Relaxed structures: Ru2GeSi

Biaxial strain was applied to Ru2GeSi in the (001) plane. Positive strain is tensile. Indices refer to the conventional cell of the ordered crystal (Pmn21). The atoms and the rest of the lattice relaxed, so that the only stress is the imposed one.

Ru2GeSi (Pmn21), -1% biaxial strain in the (001) plane, relaxed in PBEsol (VASP):
{"group": "Pmn2_1", "cell": {"a": 2.945, "b": 5.802, "c": 6.425}, "sites": [["Ge", "2a", 0, 0.4377, 0.0512], ["Ru", "2a", 0, 0.2511, 0.6967], ["Ru", "2a", 0, 0.7671, 0.8045], ["Si", "2a", 0, 0.9374, 0.4475]]}

Ru2GeSi (Pmn21), -0.5% biaxial strain in the (001) plane, relaxed in PBEsol (VASP):
{"group": "Pmn2_1", "cell": {"a": 2.96, "b": 5.832, "c": 6.397}, "sites": [["Ge", "2a", 0, 0.4377, 0.052], ["Ru", "2a", 0, 0.2515, 0.6962], ["Ru", "2a", 0, 0.7678, 0.805], ["Si", "2a", 0, 0.9371, 0.4469]]}

Ru2GeSi (Pmn21), +0.5% biaxial strain in the (001) plane, relaxed in PBEsol (VASP):
{"group": "Pmn2_1", "cell": {"a": 2.989, "b": 5.89, "c": 6.343}, "sites": [["Ge", "2a", 0, 0.4377, 0.0534], ["Ru", "2a", 0, 0.2522, 0.6952], ["Ru", "2a", 0, 0.7692, 0.8058], ["Si", "2a", 0, 0.9367, 0.4456]]}

Ru2GeSi (Pmn21), +1% biaxial strain in the (001) plane, relaxed in PBEsol (VASP):
{"group": "Pmn2_1", "cell": {"a": 3.004, "b": 5.92, "c": 6.317}, "sites": [["Ge", "2a", 0, 0.4378, 0.0541], ["Ru", "2a", 0, 0.2525, 0.6948], ["Ru", "2a", 0, 0.7698, 0.8061], ["Si", "2a", 0, 0.9365, 0.445]]}

Ru2GeSi (Pmn21), +1% biaxial strain in the (001) plane, other dimensions held, relaxed in PBEsol (VASP):
{"group": "Pmn2_1", "cell": {"a": 3.004, "b": 5.92, "c": 6.369}, "sites": [["Ge", "2a", 0, 0.4384, 0.0537], ["Ru", "2a", 0, 0.2518, 0.6955], ["Ru", "2a", 0, 0.7691, 0.8055], ["Si", "2a", 0, 0.9373, 0.4453]]}
